Relaxed structures: In5GaP6

In In5GaP6, one P atom in 18 (site 2 of 3) was replaced by Si or S. All runs used one cell of 36 atoms, in which the atoms and the lattice relaxed.

In5GaP6 (P1), relaxed in r2SCAN:
36
Lattice="3.9098 -2.9167 7.8229 -2.602 5.8294 7.8192 -6.5135 -8.7474 -0.0004" pbc="T T T"
In -2.588 -4.857 1.351
In -5.225 -7.779 2.643
P -3.159 -6.419 3.296
P -3.158 -0.587 3.295
Ga -1.301 -1.948 3.91
P -5.957 -3.503 4.524
P 0.556 -0.587 4.525
In -3.892 -4.864 5.178
P -1.939 -3.323 5.763
P -1.938 2.509 5.762
In -0.015 -4.857 6.471
In -6.528 -1.942 6.469
In -0.015 0.974 6.47
P -4.56 -6.299 7.165
P 1.953 -3.383 7.167
P -4.56 -0.468 7.164
In -2.603 -7.773 7.822
In -2.603 -1.942 7.821
In -2.602 3.889 7.82
P -0.646 -6.299 8.478
P -7.159 -3.384 8.475
P -0.646 -0.468 8.477
In -5.191 -4.858 9.172
In 1.322 -1.942 9.173
P -3.268 -9.155 9.879
P -3.267 -3.324 9.878
P -3.267 2.508 9.877
In -1.315 -4.865 10.464
In -1.314 0.966 10.463
P -5.761 -6.42 11.117
Ga -3.905 -7.781 11.732
Ga -3.904 -1.95 11.731
P -2.047 -0.589 12.346
In -6.494 -4.866 12.999
In 0.019 -1.949 13
P -4.541 -3.324 13.583

In5GaP6 (P1), relaxed in PBEsol:
36
Lattice="3.8921 -2.9039 7.7865 -2.5902 5.8028 7.7823 -6.4849 -8.7087 0.0002" pbc="T T T"
In -2.578 -4.835 1.345
In -5.203 -7.745 2.631
P -3.147 -6.389 3.28
P -3.146 -0.584 3.279
Ga -1.296 -1.94 3.892
P -5.929 -3.487 4.504
P 0.555 -0.584 4.505
In -3.874 -4.842 5.155
P -1.93 -3.309 5.738
P -1.929 2.496 5.736
In -0.015 -4.835 6.442
In -6.498 -1.934 6.439
In -0.014 0.97 6.44
P -4.541 -6.271 7.132
P 1.943 -3.368 7.133
P -4.54 -0.466 7.131
In -2.592 -7.74 7.786
In -2.591 -1.935 7.784
In -2.591 3.87 7.783
P -0.644 -6.271 8.438
P -7.127 -3.37 8.436
P -0.643 -0.466 8.437
In -5.169 -4.837 9.129
In 1.315 -1.934 9.13
P -3.254 -9.116 9.832
P -3.253 -3.311 9.83
P -3.252 2.494 9.829
In -1.31 -4.843 10.416
In -1.309 0.962 10.414
P -5.738 -6.392 11.064
Ga -3.888 -7.747 11.677
Ga -3.887 -1.942 11.676
P -2.036 -0.586 12.289
In -6.465 -4.845 12.939
In 0.019 -1.941 12.94
P -4.521 -3.312 13.522

In5GaP6 (P1), relaxed in r2SCAN+SOC:
36
Lattice="3.9086 -2.9159 7.8206 -2.6014 5.8276 7.8169 -6.5118 -8.7448 -0.0003" pbc="T T T"
In -2.588 -4.855 1.351
In -5.223 -7.777 2.642
P -3.158 -6.416 3.295
P -3.158 -0.587 3.294
Ga -1.301 -1.947 3.909
P -5.955 -3.502 4.523
P 0.556 -0.586 4.524
In -3.891 -4.862 5.177
P -1.938 -3.322 5.762
P -1.938 2.508 5.76
In -0.015 -4.856 6.47
In -6.526 -1.941 6.467
In -0.015 0.974 6.469
P -4.559 -6.297 7.163
P 1.952 -3.382 7.165
P -4.559 -0.468 7.162
In -2.603 -7.771 7.82
In -2.602 -1.942 7.818
In -2.602 3.888 7.817
P -0.646 -6.297 8.475
P -7.157 -3.383 8.473
P -0.646 -0.468 8.474
In -5.19 -4.857 9.169
In 1.321 -1.941 9.17
P -3.267 -9.152 9.876
P -3.266 -3.323 9.875
P -3.266 2.506 9.874
In -1.314 -4.863 10.461
In -1.314 0.966 10.46
P -5.76 -6.418 11.113
Ga -3.904 -7.779 11.728
Ga -3.903 -1.949 11.727
P -2.046 -0.588 12.342
In -6.493 -4.864 12.995
In 0.019 -1.949 12.997
P -4.54 -3.324 13.58

Si substituting for P (site 2 of 3) in In5GaP6 (P1), 1 in 18, relaxed in r2SCAN:
36
Lattice="3.9177 -2.9282 7.8471 -2.6111 5.8101 7.8295 -6.5284 -8.7379 0.0168" pbc="T T T"
In -5.232 -7.775 2.658
P -3.171 -6.406 3.326
P -3.143 -0.602 3.303
Ga -1.284 -1.955 3.909
P -5.966 -3.511 4.55
P 0.576 -0.597 4.528
In -3.903 -4.859 5.22
P -1.932 -3.317 5.758
P -1.945 2.493 5.767
In -0.026 -4.858 6.513
In -6.544 -1.945 6.498
In -0.01 0.964 6.472
P -4.571 -6.309 7.196
P 1.948 -3.386 7.191
P -4.558 -0.474 7.154
In -2.627 3.871 7.822
In -2.617 -7.772 7.889
In -2.614 -1.979 7.851
P -0.633 -6.319 8.517
P -7.195 -3.402 8.492
P -0.642 -0.472 8.475
In -5.207 -4.859 9.213
In 1.313 -1.951 9.205
In -5.196 0.934 9.186
P -3.279 -9.165 9.937
Si -3.273 -3.332 9.912
P -3.272 2.483 9.879
In -1.321 -4.865 10.508
In -1.332 0.93 10.483
P 0.737 2.291 11.135
Ga -3.921 -7.785 11.786
Ga -3.934 -1.98 11.792
P -2.07 -0.598 12.383
In -6.505 -4.889 13.044
In 0.006 -1.963 13.017
P -4.565 -3.337 13.658

Si substituting for P (site 2 of 3) in In5GaP6 (P1), 1 in 18, relaxed in PBEsol:
36
Lattice="3.8963 -2.9148 7.8105 -2.5971 5.7865 7.7943 -6.4955 -8.7028 0.0163" pbc="T T T"
In -5.205 -7.744 2.645
P -3.157 -6.378 3.31
P -3.132 -0.598 3.286
Ga -1.277 -1.947 3.89
P -5.933 -3.494 4.53
P 0.574 -0.594 4.507
In -3.883 -4.84 5.197
P -1.924 -3.303 5.733
P -1.935 2.481 5.743
In -0.009 0.96 6.441
In -0.025 -4.836 6.484
In -6.51 -1.937 6.469
P -4.533 -0.472 7.121
P -4.549 -6.283 7.163
P 1.937 -3.368 7.159
In -2.6 -1.971 7.812
In -2.612 3.855 7.785
In -2.605 -7.742 7.854
P -0.641 -0.469 8.435
P -0.631 -6.292 8.478
P -7.155 -3.389 8.453
In -5.17 0.928 9.143
In -5.18 -4.843 9.17
In 1.304 -1.941 9.164
P -3.257 2.472 9.83
P -3.264 -9.128 9.891
Si -3.258 -3.316 9.866
In -1.327 0.926 10.434
In -1.316 -4.848 10.459
P 0.729 2.284 11.082
Ga -3.903 -7.752 11.733
Ga -3.914 -1.97 11.74
P -2.06 -0.591 12.329
In -6.47 -4.868 12.984
In 0.003 -1.951 12.955
P -4.542 -3.322 13.599

Si substituting for P (site 2 of 3) in In5GaP6 (P1), 1 in 18, relaxed in r2SCAN+SOC:
36
Lattice="3.9168 -2.9273 7.8445 -2.6094 5.8093 7.8267 -6.526 -8.7365 0.016" pbc="T T T"
In -5.23 -7.774 2.656
P -3.17 -6.405 3.324
P -3.142 -0.601 3.301
Ga -1.283 -1.954 3.908
P -5.963 -3.51 4.548
P 0.576 -0.597 4.526
In -3.901 -4.858 5.218
P -1.932 -3.316 5.756
P -1.944 2.492 5.766
In -0.025 -4.857 6.511
In -6.541 -1.945 6.495
In -0.01 0.964 6.47
P -4.569 -6.308 7.192
P 1.948 -3.385 7.188
P -4.556 -0.474 7.151
In -2.613 -1.978 7.848
In -2.625 3.871 7.819
In -2.616 -7.771 7.886
P -0.632 -6.318 8.513
P -7.192 -3.402 8.489
P -0.642 -0.472 8.473
In -5.204 -4.858 9.208
In 1.314 -1.95 9.202
In -5.194 0.934 9.182
P -3.277 -9.163 9.932
Si -3.271 -3.332 9.907
P -3.271 2.482 9.875
In -1.32 -4.864 10.504
In -1.331 0.931 10.479
P 0.737 2.292 11.131
Ga -3.918 -7.783 11.781
Ga -3.931 -1.979 11.787
P -2.068 -0.597 12.379
In -6.501 -4.887 13.039
In 0.006 -1.961 13.012
P -4.562 -3.336 13.653

S substituting for P (site 2 of 3) in In5GaP6 (P1), 1 in 18, relaxed in r2SCAN:
36
Lattice="3.8914 -2.8772 7.8592 -2.5966 5.8634 7.901 -6.5511 -8.7876 -0.0254" pbc="T T T"
In -2.593 -4.862 1.343
In -5.265 -7.806 2.646
P -3.201 -6.42 3.288
P -3.181 -0.567 3.322
Ga -1.313 -1.945 3.917
P -6.008 -3.505 4.55
P 0.529 -0.565 4.553
In -3.921 -4.866 5.189
In -3.888 0.969 5.239
P -1.961 -3.328 5.768
P -1.945 2.531 5.819
In -0.018 -4.838 6.491
In -6.545 -1.943 6.513
In -0.018 0.991 6.517
P -4.597 -6.297 7.184
P 1.938 -3.348 7.203
P -4.589 -0.462 7.232
In -2.584 -1.906 7.799
In -2.644 -7.78 7.86
In -2.584 3.914 7.888
P -0.692 -6.278 8.496
P -7.19 -3.363 8.537
P -0.663 -0.436 8.548
In -5.27 -4.899 9.196
In 1.319 -1.908 9.22
P -3.33 -9.14 9.926
S -3.309 -3.29 9.962
P -3.281 2.552 9.952
In -1.288 -4.887 10.528
In -1.329 1.012 10.538
P -5.811 -6.397 11.186
Ga -3.959 -7.776 11.788
Ga -3.953 -1.873 11.896
P -2.063 -0.543 12.432
In -6.549 -4.844 13.079
P -4.596 -3.299 13.686

S substituting for P (site 2 of 3) in In5GaP6 (P1), 1 in 18, relaxed in PBEsol:
36
Lattice="3.8724 -2.8644 7.8198 -2.5834 5.8349 7.8603 -6.5224 -8.7489 -0.0238" pbc="T T T"
In -2.583 -4.837 1.339
In -5.243 -7.771 2.634
P -3.19 -6.391 3.269
P -3.169 -0.564 3.306
Ga -1.31 -1.936 3.901
P -5.98 -3.492 4.528
P 0.527 -0.561 4.533
In -3.903 -4.845 5.162
In -3.867 0.963 5.215
P -1.954 -3.316 5.744
P -1.935 2.517 5.793
In -0.019 -4.818 6.458
In -6.515 -1.938 6.481
In -0.019 0.987 6.487
P -4.577 -6.272 7.147
P 1.927 -3.336 7.166
P -4.571 -0.46 7.197
In -2.633 -7.748 7.818
In -2.574 -1.896 7.763
In -2.569 3.894 7.849
P -0.691 -6.251 8.452
P -7.158 -3.349 8.495
P -0.658 -0.435 8.507
In -5.246 -4.878 9.151
In 1.313 -1.903 9.173
P -3.317 -9.102 9.873
S -3.295 -3.279 9.907
P -3.265 2.538 9.903
In -1.286 -4.865 10.474
In -1.321 1.008 10.485
P -5.787 -6.371 11.131
Ga -3.942 -7.745 11.729
Ga -3.933 -1.869 11.83
P -2.05 -0.542 12.369
In -6.52 -4.825 13.014
P -4.576 -3.29 13.616

S substituting for P (site 2 of 3) in In5GaP6 (P1), 1 in 18, relaxed in r2SCAN+SOC:
36
Lattice="3.8908 -2.8758 7.8569 -2.5943 5.8633 7.8987 -6.5486 -8.7863 -0.0273" pbc="T T T"
In -2.592 -4.861 1.342
In -5.263 -7.804 2.643
P -3.2 -6.419 3.286
P -3.18 -0.566 3.321
Ga -1.312 -1.945 3.915
P -6.005 -3.504 4.548
P 0.529 -0.565 4.551
In -3.919 -4.865 5.187
In -3.886 0.97 5.236
P -1.959 -3.328 5.766
P -1.943 2.53 5.818
In -0.016 -4.836 6.488
In -6.542 -1.943 6.511
In -0.017 0.991 6.514
P -4.595 -6.296 7.18
P 1.938 -3.346 7.201
P -4.586 -0.461 7.229
In -2.583 -1.904 7.796
In -2.643 -7.778 7.856
In -2.582 3.915 7.885
P -0.691 -6.276 8.492
P -7.186 -3.362 8.533
P -0.662 -0.436 8.546
In -5.265 -4.897 9.191
In 1.321 -1.907 9.216
P -3.328 -9.138 9.922
P -3.278 2.552 9.948
S -3.306 -3.288 9.958
In -1.286 -4.885 10.523
In -1.326 1.014 10.534
P -5.808 -6.395 11.181
Ga -3.956 -7.773 11.783
Ga -3.949 -1.871 11.891
P -2.06 -0.541 12.428
In -6.545 -4.842 13.074
P -4.593 -3.298 13.682
